Computed properties of Yb2Ag3RuSi4 (C222)

This crystal was derived from YbAu2Si2 (I4/mmm) by replacing Au by Ru, then replacing 75% of the Ru by Ag in an ordered pattern.

Our DFT code relaxed the cell in r2SCAN, with our DFT code's soft PAW datasets, plane waves to 500 eV, Gaussian smearing of 0.1 eV. That geometry also served for TPSS (VASP). A copy was also relaxed with PBEsol (our DFT code) and the machine-learned potential PET-OMat-S.

Computing times, on virtual CPUs of a shared AMD EPYC server
Method | k-points | One run
r2SCAN (our DFT code) | 6×6×5 | 3.1 min on 1 CPU
PBEsol (our DFT code) | 6×6×5 | 2.2 min on 1 CPU
TPSS (VASP) | 6×6×5 | not given
r2SCAN-L (VASP) | 6×6×5 | not given
PET-OMat-S | n/a | under 1 s on 1 CPU
One run is the wall time to compute the 10-atom cell from scratch, at fixed geometry with those k-points, plus any analysis of its bands, orbitals and charges, which differs between methods.

TPSS: The 4f electrons are frozen in the core as in Yb2+, so there are no 4f levels or moments. The density of states is a broadened average over interpolated bands, and can be 20% or more from the value at the Fermi level itself.

Property | r2SCAN | PBEsol | PET-OMat-S | TPSS
Formation energy (eV/atom) | −0.433 | −0.461 | −0.439 | n/a
Volume per atom (Å³) | 17.82 | 17.35 | 17.56 | n/a
Bulk modulus (GPa) | n/a | 111 | 117 | n/a
Density of states within 0.4 eV of E_F (states/eV per atom) | 2.29 | 2.40 | n/a | 0.46
Shear modulus (GPa) | n/a | 52 | 56 | n/a
Debye temperature from elasticity (K) | n/a | 318 | 332 | n/a

It has no band gap in r2SCAN, and the states at the Fermi level are mainly Yb f.

At 0 K, r2SCAN finds no imaginary vibration at the zone centre. Its r2SCAN energy of mixing from YbRu2Si2 and YbAg2Si2 in the I4/mmm structure is +48 meV/atom.

The crystal is orthorhombic, C222 (No. 21), with a = 5.846 Å, b = 10.442 Å, c = 5.839 Å. Its sites are Si 8l (0.232, 0.1398, 0.230); Yb 4k (1/4, 1/4, 0.740); Ag 2d (0, 0, 1/2), 2b (0, 1/2, 0), 2c (0, 1/2, 1/2); Ru 2a (0, 0, 0).